Orthorhombic Ru3CoRh2Al6 from first principles

This crystal was modelled from RuCoAl2 (P4/mmm) by replacing 66.7% of the Co by Rh in an ordered pattern.

How was it computed?
We optimised the atoms and lattice with plane-wave r2SCAN in our DFT code, keeping the symmetry. For comparison we relaxed it with the hybrid HSE06 (our DFT code) and PBEsol (our DFT code).

Computing times, on virtual CPUs of a shared AMD EPYC server
Method | k-points | One run
r2SCAN (our DFT code) | 8×6×8 | 2 min on 1 CPU
PBEsol (our DFT code) | 8×6×8 | 66 s on 1 CPU
r2SCAN (our DFT code, second run) | 8×6×8 | 83 s on 1 CPU
HSE06 (our DFT code) | 8×6×8 | 1.8 min on 8 CPUs
One run is the wall time to compute the 12-atom cell from scratch, at fixed geometry with those k-points, plus any analysis of its bands, orbitals and charges, which differs between methods.

The properties listed below are for a state with no moment on Co. HSE06 tends to make a metal's bands too wide and its moments too large, so a GGA is often nearer to measurement. The density of states is a broadened average over interpolated bands, and can be 20% or more from the value at the Fermi level itself.

What does the calculation predict?
Formation energy (eV/atom): r2SCAN gives −0.855, HSE06 gives −0.978, PBEsol gives −0.794
Volume per atom (Å³): r2SCAN gives 12.95, HSE06 gives 12.84, PBEsol gives 12.88
Bulk modulus (GPa): r2SCAN gives 213, PBEsol gives 211
Density of states within 0.4 eV of E_F (states/eV per atom): r2SCAN gives 0.45, HSE06 gives 0.28, PBEsol gives 0.51

It has no band gap in r2SCAN. It has none in HSE06 either. Local-orbital BLYP in the program SIESTA disagrees on the volume per atom, giving 13.90 Å³.

What is known of its stability?
At 0 K, PBEsol finds no imaginary vibration at the zone centre. Its r2SCAN energy of mixing from RuCoAl2 and RuRhAl2 in the P4/mmm structure is +7 meV/atom.

Where are the atoms?
The crystal is orthorhombic (Cmmm). Its primitive cell in extended XYZ format, in Å:
12
Lattice="-2.9611 -2.9611 0 0 0 -5.9103 5.9219 -2.9608 0" pbc="T T T"
Al 0.018 -0.018 -1.497
Al 2.943 -2.943 -1.497
Al 0 -2.961 -1.485
Al 0.018 -0.018 -4.413
Al 2.943 -2.943 -4.413
Al 0 -2.961 -4.425
Rh -1.469 -1.492 0
Rh 1.469 -4.43 0
Co 1.48 -1.48 0
Ru 4.439 -4.439 -2.955
Ru 1.482 -4.443 -2.955
Ru 1.48 -1.48 -2.955